Relaxed structures: TiMoRh3Co3

One point defect at a time was put into TiMoRh3Co3: Co vacancy (next to 6 Co, 2 Mo, 2 Rh and 2 Ti); Mo vacancy. The perfect cell has 32 atoms. Its lattice was held, and the atoms relaxed.

A neutral Mo vacancy in TiMoRh3Co3 (P4mm), 32-atom cell, spin-polarized, relaxed in PBEsol:
{"group": "I4mm", "cell": {"a": 7.373, "c": 14.66}, "sites": [["Co", "8c", 0.25, 0.25, 0.2436], ["Co", "8d", 0, 0.2445, 0.1332], ["Co", "8d", 0, 0.2476, 0.6304], ["Mo", "2a", 0, 0, 0.7433], ["Mo", "4b", 0, 0.5, 0.2427], ["Rh", "8c", 0.2496, 0.2496, 0.0064], ["Rh", "8d", 0, 0.2457, 0.3669], ["Rh", "8d", 0, 0.2506, 0.8706], ["Ti", "2a", 0, 0, 0.0074], ["Ti", "2a", 0, 0, 0.5051], ["Ti", "4b", 0, 0.5, 0.0058]]}
